Relaxed structures: La2SiO5

In La2SiO5, one La atom in 8 (7-fold site) was replaced by Sr, Ba or Hf. All runs used one cell of 32 atoms, in which the atoms and the lattice relaxed.

Sr substituting for La (7-fold site) in La2SiO5 (P21/c), 1 in 8, spin-polarized, relaxed in HSE06:
32
Lattice="2.3062 -0.0083 -6.5689 0.0002 -7.7591 -0.0092 -9.3274 0.0001 0.0644" pbc="T T T"
O 1.166 -2.896 -6.499
O 1.19 -6.774 -6.258
O -3.241 -5.594 -6.258
Si -4.32 -4.404 -6.311
La -3.619 -1.274 -5.889
O -0.62 -4.493 -5.566
O -1.792 -7.466 -4.961
La -7.488 -1.012 -4.965
O -4.215 -3.631 -4.859
La -7.533 -4.848 -4.82
O -5.204 -0.612 -4.076
La -2.404 -5.186 -3.941
O -6.963 -2.926 -3.633
O -2.597 -1.774 -3.569
Si -1.566 -0.542 -3.551
O -0.012 -0.955 -3.303
O -7.021 -6.744 -3.23
O -0.048 -4.918 -3.109
Si -5.486 -7.227 -2.941
O -4.458 -5.994 -2.937
La -4.779 -2.627 -2.595
O -1.847 -7.152 -2.411
Sr -8.659 -2.838 -1.718
O -2.864 -4.218 -1.584
La 0.466 -6.867 -1.508
O -5.295 -0.284 -1.525
O -6.337 -3.215 -0.824
La -3.378 -6.509 -0.585
Si -2.683 -3.353 -0.193
O -3.729 -2.138 -0.234
O -8.186 -0.87 -0.249
O -8.138 -4.936 -0.052

Sr substituting for La (7-fold site) in La2SiO5 (P21/c), 1 in 8, spin-polarized, relaxed in PBEsol:
32
Lattice="2.2617 -0.0182 -6.5738 0.002 -7.5463 -0.0205 -9.3251 0.0025 0.0022" pbc="T T T"
O 1.123 -2.774 -6.506
O 1.102 -6.594 -6.27
O -3.314 -5.551 -6.255
Si -4.379 -4.335 -6.32
La -3.639 -1.215 -5.945
O -0.729 -4.359 -5.665
O -1.781 -7.27 -4.981
La -7.487 -0.957 -5.016
La 1.604 -4.729 -4.854
O -4.223 -3.494 -4.907
O -5.175 -0.585 -4.152
La -2.321 -4.985 -3.939
O -6.998 -2.833 -3.695
O -2.57 -1.855 -3.635
Si -1.568 -0.588 -3.571
O -7.045 -6.56 -3.332
O 0.002 -0.965 -3.302
Si -5.489 -6.988 -3.018
O -4.481 -5.728 -2.957
O -0.034 -4.874 -3.031
La -4.782 -2.599 -2.655
O -1.903 -7.012 -2.417
Sr -8.669 -2.823 -1.761
O -2.841 -4.078 -1.651
La 0.414 -6.616 -1.569
O -5.319 -0.287 -1.598
O -6.327 -3.163 -0.882
La -3.419 -6.358 -0.634
Si -2.682 -3.203 -0.262
O -3.719 -1.969 -0.336
O -8.155 -0.832 -0.321
O -8.178 -4.814 -0.034

Sr substituting for La (7-fold site) in La2SiO5 (P21/c), 1 in 8, spin-polarized, relaxed in r2SCAN:
32
Lattice="2.2788 -0.0215 -6.632 0.0008 -7.5535 -0.0249 -9.3788 0.0009 0.008" pbc="T T T"
O 1.132 -2.783 -6.575
O 1.115 -6.608 -6.354
Si -4.397 -4.347 -6.382
O -3.35 -5.57 -6.302
La -3.632 -1.21 -5.991
O -0.727 -4.329 -5.693
O -1.778 -7.29 -5.008
O -4.265 -3.511 -4.972
La -7.556 -0.965 -5.034
La 1.659 -4.732 -4.922
O -5.196 -0.558 -4.19
La -2.371 -4.99 -3.986
O -7.034 -2.852 -3.707
O -2.564 -1.874 -3.679
Si -1.581 -0.601 -3.597
O -7.078 -6.573 -3.354
O -0.017 -0.971 -3.325
O -0.043 -4.892 -3.05
Si -5.523 -6.992 -3.049
O -4.538 -5.721 -2.988
La -4.827 -2.617 -2.681
O -1.934 -7.042 -2.458
Sr -8.705 -2.83 -1.773
La 0.413 -6.631 -1.582
O -2.856 -4.081 -1.629
O -5.355 -0.284 -1.633
O -6.347 -3.177 -0.872
La -3.423 -6.379 -0.635
Si -2.693 -3.198 -0.252
O -3.707 -1.953 -0.328
O -8.204 -0.811 -0.337
O -8.207 -4.814 -0.047

Ba substituting for La (7-fold site) in La2SiO5 (P21/c), 1 in 8, spin-polarized, relaxed in HSE06:
32
Lattice="2.3303 -0.0103 -6.5913 0.009 -7.8738 -0.0088 -9.3332 0.011 0.0957" pbc="T T T"
O 1.133 -2.92 -6.393
O 1.236 -6.86 -6.28
O -3.193 -5.62 -6.293
Si -4.287 -4.444 -6.322
La -3.604 -1.313 -5.895
O -0.608 -4.605 -5.567
O -1.846 -7.562 -4.985
O -4.179 -3.689 -4.857
La -7.445 -0.988 -4.943
La -7.478 -4.917 -4.8
La -2.417 -5.295 -3.957
O -5.163 -0.616 -4.037
O -6.893 -2.957 -3.654
O -2.54 -1.784 -3.554
Si -1.567 -0.504 -3.575
O 0.013 -0.845 -3.388
O -6.973 -6.845 -3.202
O -0.038 -5.123 -3.242
Si -5.447 -7.342 -2.905
O -4.424 -6.102 -2.899
La -4.757 -2.644 -2.58
O -1.842 -7.258 -2.409
Ba 0.514 -2.9 -1.85
O -2.799 -4.264 -1.554
La 0.487 -6.956 -1.517
O -5.265 -0.286 -1.488
O -6.355 -3.245 -0.811
La -3.361 -6.577 -0.566
O -3.783 -2.239 -0.196
O -8.191 -0.828 -0.205
Si -2.707 -3.424 -0.135
O -8.123 -5.016 -0.011

Ba substituting for La (7-fold site) in La2SiO5 (P21/c), 1 in 8, spin-polarized, relaxed in PBEsol:
32
Lattice="2.2791 -0.0156 -6.5943 0.0155 -7.7127 -0.0131 -9.2919 0.0189 0.0379" pbc="T T T"
O 1.086 -2.827 -6.384
O 1.144 -6.734 -6.276
O -3.25 -5.6 -6.289
Si -4.323 -4.389 -6.322
La -3.61 -1.265 -5.948
O -0.715 -4.499 -5.677
O -1.823 -7.413 -5.004
La -7.419 -0.94 -4.989
La 1.65 -4.851 -4.853
O -4.151 -3.568 -4.894
O -5.116 -0.597 -4.106
La -2.308 -5.136 -3.945
O -6.903 -2.875 -3.712
O -2.514 -1.845 -3.609
Si -1.562 -0.538 -3.594
O 0.03 -0.854 -3.385
O -6.963 -6.7 -3.299
O -0.015 -5.081 -3.105
Si -5.419 -7.153 -2.977
O -4.41 -5.89 -2.923
La -4.73 -2.615 -2.641
O -1.874 -7.153 -2.409
Ba 0.5 -2.885 -1.819
La 0.454 -6.757 -1.566
O -2.757 -4.14 -1.638
O -5.262 -0.278 -1.555
O -6.31 -3.213 -0.863
La -3.386 -6.46 -0.615
O -3.755 -2.093 -0.301
O -8.124 -0.8 -0.26
Si -2.697 -3.306 -0.211
O -8.133 -4.914 0.019

Ba substituting for La (7-fold site) in La2SiO5 (P21/c), 1 in 8, spin-polarized, relaxed in r2SCAN:
32
Lattice="2.3048 -0.0197 -6.6377 0.0125 -7.755 -0.019 -9.3528 0.0152 0.0533" pbc="T T T"
Si -4.338 -4.411 -6.37
O 1.101 -2.844 -6.441
O 1.171 -6.766 -6.342
O -3.263 -5.611 -6.331
La -3.6 -1.281 -5.973
O -0.691 -4.496 -5.668
O -1.833 -7.465 -5.023
La -7.49 -0.956 -4.992
La -7.615 -4.859 -4.857
O -4.192 -3.606 -4.936
O -5.142 -0.582 -4.129
La -2.367 -5.177 -3.986
O -6.939 -2.908 -3.716
O -2.509 -1.857 -3.63
Si -1.577 -0.544 -3.61
O 0.012 -0.852 -3.41
O -6.994 -6.752 -3.302
O -0.016 -5.154 -3.13
Si -5.452 -7.202 -2.994
O -4.462 -5.93 -2.95
La -4.781 -2.642 -2.649
O -1.903 -7.212 -2.44
Ba 0.494 -2.904 -1.852
La 0.458 -6.803 -1.575
O -2.776 -4.172 -1.598
O -5.291 -0.279 -1.573
O -6.359 -3.227 -0.847
La -3.392 -6.497 -0.607
O -3.766 -2.118 -0.273
O -8.184 -0.779 -0.281
Si -2.711 -3.325 -0.183
O -8.163 -4.941 0.012

Hf substituting for La (7-fold site) in La2SiO5 (P21/c), 1 in 8, spin-polarized, relaxed in HSE06:
32
Lattice="2.2799 0.0245 -6.5922 -0.084 -7.2807 -0.0009 -9.4284 -0.1041 -0.0078" pbc="T T T"
O 1.03 -2.632 -6.494
O 1.092 -6.321 -6.357
Si -4.513 -4.269 -6.338
O -3.586 -5.575 -6.241
La -3.701 -1.126 -5.988
O -0.891 -4.152 -5.701
La -7.612 -0.951 -5.074
O -1.741 -7.187 -4.971
O -4.341 -3.39 -4.982
La 1.369 -4.507 -4.792
O -5.274 -0.553 -4.253
La -2.273 -4.763 -3.867
O -2.609 -1.916 -3.657
Si -1.546 -0.714 -3.549
O -7.199 -2.733 -3.399
O -7.185 -6.317 -3.32
Si -5.632 -6.739 -3.051
O -0.036 -1.218 -3.105
O -4.612 -5.506 -2.955
O -0.056 -4.132 -2.712
La -4.825 -2.618 -2.687
O -1.986 -6.831 -2.436
Hf -8.439 -2.792 -1.802
O -5.412 -0.347 -1.694
La 0.319 -6.32 -1.632
O -2.922 -4.014 -1.622
O -6.418 -3.202 -0.936
La -3.508 -6.273 -0.626
O -8.317 -1.19 -0.472
O -3.775 -1.863 -0.444
Si -2.763 -3.094 -0.288
O -8.36 -4.518 -0.169

Hf substituting for La (7-fold site) in La2SiO5 (P21/c), 1 in 8, spin-polarized, relaxed in PBEsol:
32
Lattice="2.2414 0.0192 -6.5716 -0.0789 -7.2114 -0.0052 -9.3533 -0.0973 -0.0369" pbc="T T T"
O 1.056 -6.266 -6.33
Si -4.499 -4.253 -6.326
O -3.566 -5.564 -6.206
La -3.695 -1.114 -5.991
O -0.863 -4.064 -5.688
La -7.569 -0.952 -5.07
O -1.686 -7.096 -4.967
O -4.34 -3.358 -4.972
La 1.364 -4.449 -4.79
O -5.244 -0.553 -4.26
La -2.269 -4.702 -3.879
O -2.598 -1.928 -3.689
Si -1.541 -0.715 -3.544
O -7.18 -6.26 -3.358
O -7.165 -2.715 -3.398
Si -5.613 -6.66 -3.064
O -0.034 -1.221 -3.065
O -4.609 -5.405 -2.965
O -0.087 -4.132 -2.721
La -4.809 -2.601 -2.699
O -1.991 -6.759 -2.434
Hf -8.413 -2.784 -1.786
O -2.918 -3.981 -1.651
O -5.405 -0.338 -1.694
La 0.306 -6.284 -1.615
O -6.363 -3.178 -0.949
La -3.482 -6.217 -0.634
O -3.694 -1.772 -0.486
O -8.233 -1.165 -0.462
Si -2.697 -3.032 -0.339
O -8.315 -4.497 -0.188
O -1.142 -2.632 -0.028

Hf substituting for La (7-fold site) in La2SiO5 (P21/c), 1 in 8, spin-polarized, relaxed in r2SCAN:
32
Lattice="2.2558 0.0174 -6.6055 -0.0836 -7.2689 -0.0089 -9.4013 -0.1038 -0.033" pbc="T T T"
O 1.062 -6.317 -6.374
Si -4.522 -4.284 -6.359
O -3.586 -5.587 -6.249
La -3.709 -1.129 -6.018
O -0.865 -4.085 -5.721
La -7.626 -0.958 -5.101
O -1.703 -7.189 -4.988
O -4.363 -3.395 -5.008
La 1.381 -4.488 -4.815
O -5.268 -0.55 -4.278
La -2.272 -4.744 -3.899
O -2.611 -1.938 -3.687
Si -1.556 -0.731 -3.556
O -7.192 -6.312 -3.367
O -7.21 -2.729 -3.404
Si -5.636 -6.724 -3.086
O -0.054 -1.235 -3.084
O -4.633 -5.476 -2.991
O -0.078 -4.144 -2.712
La -4.836 -2.63 -2.71
O -2.006 -6.831 -2.46
Hf -8.462 -2.802 -1.795
O -5.427 -0.339 -1.715
La 0.315 -6.326 -1.636
O -2.93 -4.015 -1.646
O -6.407 -3.217 -0.948
La -3.503 -6.272 -0.643
O -3.712 -1.815 -0.488
O -8.278 -1.185 -0.472
Si -2.716 -3.066 -0.34
O -8.346 -4.538 -0.171
O -1.171 -2.653 -0.033
